Relaxed structures: MnN

The crystal structure of MnN was changed from zinc blende to wurtzite or rocksalt. The composition was held, and the atoms and the lattice relaxed within each structure's symmetry.

MnN (F-43m), relaxed in AM05 (VASP):
{"group": "F-43m", "cell": {"a": 4.212}, "sites": [["Mn", "4a", 0, 0, 0], ["N", "4c", 0.25, 0.25, 0.25]]}

MnN (P63mc), spin-polarized, unstable to distortion according to a learned potential, relaxed in PBEsol (ABINIT):
{"group": "P6_3mc", "cell": {"a": 2.908, "c": 5.189}, "sites": [["Mn", "2b", "1/3", "2/3", 0.4877], ["N", "2b", "1/3", "2/3", 0.1343]]}

MnN (P63mc), spin-polarized, unstable to distortion according to a learned potential, relaxed in AM05 (VASP):
{"group": "P6_3mc", "cell": {"a": 2.916, "c": 5.18}, "sites": [["Mn", "2b", "1/3", "2/3", 0.4882], ["N", "2b", "1/3", "2/3", 0.1338]]}

MnN (Fm-3m), spin-polarized, relaxed in PBEsol (ABINIT):
{"group": "Fm-3m", "cell": {"a": 4.054}, "sites": [["Mn", "4a", 0, 0, 0], ["N", "4b", 0, 0, 0.5]]}

MnN (Fm-3m), spin-polarized, relaxed in AM05 (VASP):
{"group": "Fm-3m", "cell": {"a": 4.044}, "sites": [["Mn", "4a", 0, 0, 0], ["N", "4b", 0, 0, 0.5]]}
